Relaxed structures: RuCo2Si6

In RuCo2Si6, every Ru atom was replaced by Ir or Pt. Each began in the structure of RuCo2Si6, and the atoms and the lattice relaxed within its symmetry.

RuCo2Si6 (Immm), unstable to distortion according to a learned potential, relaxed in PBE:
{"group": "Immm", "cell": {"a": 3.8, "b": 5.642, "c": 11.408}, "sites": [["Co", "4i", 0, 0, 0.3291], ["Ru", "2a", 0, 0, 0], ["Si", "4h", 0, 0.2262, 0.5], ["Si", "8l", 0, 0.2627, 0.1716]]}

IrCo2Si6 (Immm), relaxed in PBE:
{"group": "Immm", "cell": {"a": 3.83, "b": 5.612, "c": 11.472}, "sites": [["Co", "4i", 0, 0, 0.3306], ["Ir", "2a", 0, 0, 0], ["Si", "4h", 0, 0.2256, 0.5], ["Si", "8l", 0, 0.2636, 0.1733]]}

PtCo2Si6 (Immm), relaxed in PBE:
{"group": "Immm", "cell": {"a": 3.85, "b": 5.65, "c": 11.533}, "sites": [["Co", "4i", 0, 0, 0.3311], ["Pt", "2a", 0, 0, 0], ["Si", "4h", 0, 0.2231, 0.5], ["Si", "8l", 0, 0.2656, 0.1751]]}
